Relaxed structures: ScIrRh6

One point defect at a time was put into ScIrRh6: Sc vacancy; Ir-on-Rh antisite. The perfect cell has 32 atoms. Its lattice was held, and the atoms relaxed.

ScIrRh6 (Fm-3m), relaxed in r2SCAN+SOC:
{"group": "Fm-3m", "cell": {"a": 7.684}, "sites": [["Ir", "4b", 0, 0, 0.5], ["Rh", "24d", 0, 0.25, 0.25], ["Sc", "4a", 0, 0, 0]]}

A neutral Sc vacancy in ScIrRh6 (Fm-3m), 32-atom cell, relaxed in r2SCAN:
{"group": "Pm-3m", "cell": {"a": 7.683}, "sites": [["Ir", "1b", 0.5, 0.5, 0.5], ["Ir", "3d", 0, 0, 0.5], ["Rh", "12i", 0, 0.244, 0.244], ["Rh", "12j", 0.2494, 0.2494, 0.5], ["Sc", "3c", 0, 0.5, 0.5]]}

A neutral Sc vacancy in ScIrRh6 (Fm-3m), 32-atom cell, relaxed in PBEsol:
{"group": "Pm-3m", "cell": {"a": 7.641}, "sites": [["Ir", "1b", 0.5, 0.5, 0.5], ["Ir", "3d", 0, 0, 0.5], ["Rh", "12i", 0, 0.244, 0.244], ["Rh", "12j", 0.2494, 0.2494, 0.5], ["Sc", "3c", 0, 0.5, 0.5]]}

A neutral Sc vacancy in ScIrRh6 (Fm-3m), 32-atom cell, relaxed in r2SCAN+SOC:
{"group": "Pm-3m", "cell": {"a": 7.684}, "sites": [["Ir", "1b", 0.5, 0.5, 0.5], ["Ir", "3d", 0, 0, 0.5], ["Rh", "12i", 0, 0.244, 0.244], ["Rh", "12j", 0.2495, 0.2495, 0.5], ["Sc", "3c", 0, 0.5, 0.5]]}

A neutral Ir-on-Rh antisite in ScIrRh6 (Fm-3m), 32-atom cell, relaxed in r2SCAN:
{"group": "Cmmm", "cell": {"a": 10.865, "b": 10.865, "c": 7.683}, "sites": [["Ir", "2b", 0, 0.5, 0], ["Ir", "4g", 0.2495, 0.5, 0], ["Ir", "4j", 0, 0.2499, 0.5], ["Rh", "2a", 0, 0, 0], ["Rh", "2c", 0, 0.5, 0.5], ["Rh", "2d", 0, 0, 0.5], ["Rh", "4e", 0.25, 0.25, 0], ["Rh", "4f", 0.25, 0.25, 0.5], ["Rh", "16r", 0.1246, 0.3747, 0.2493], ["Rh", "16r", 0.1252, 0.1249, 0.2503], ["Sc", "4h", 0.2496, 0.5, 0.5], ["Sc", "4i", 0, 0.2483, 0]]}

A neutral Ir-on-Rh antisite in ScIrRh6 (Fm-3m), 32-atom cell, relaxed in PBEsol:
{"group": "Cmmm", "cell": {"a": 10.805, "b": 10.805, "c": 7.641}, "sites": [["Ir", "2b", 0, 0.5, 0], ["Ir", "4g", 0.2497, 0.5, 0], ["Ir", "4j", 0, 0.2499, 0.5], ["Rh", "2a", 0, 0, 0], ["Rh", "2c", 0, 0.5, 0.5], ["Rh", "2d", 0, 0, 0.5], ["Rh", "4e", 0.25, 0.25, 0], ["Rh", "4f", 0.25, 0.25, 0.5], ["Rh", "16r", 0.1246, 0.3747, 0.2493], ["Rh", "16r", 0.1252, 0.1249, 0.2503], ["Sc", "4h", 0.2496, 0.5, 0.5], ["Sc", "4i", 0, 0.2483, 0]]}

A neutral Ir-on-Rh antisite in ScIrRh6 (Fm-3m), 32-atom cell, relaxed in r2SCAN+SOC:
{"group": "Cmmm", "cell": {"a": 10.867, "b": 10.867, "c": 7.684}, "sites": [["Ir", "2b", 0, 0.5, 0], ["Ir", "4g", 0.2495, 0.5, 0], ["Ir", "4j", 0, 0.25, 0.5], ["Rh", "2a", 0, 0, 0], ["Rh", "2c", 0, 0.5, 0.5], ["Rh", "2d", 0, 0, 0.5], ["Rh", "4e", 0.25, 0.25, 0], ["Rh", "4f", 0.25, 0.25, 0.5], ["Rh", "16r", 0.1246, 0.3747, 0.2491], ["Rh", "16r", 0.1252, 0.1249, 0.2504], ["Sc", "4h", 0.2495, 0.5, 0.5], ["Sc", "4i", 0, 0.248, 0]]}
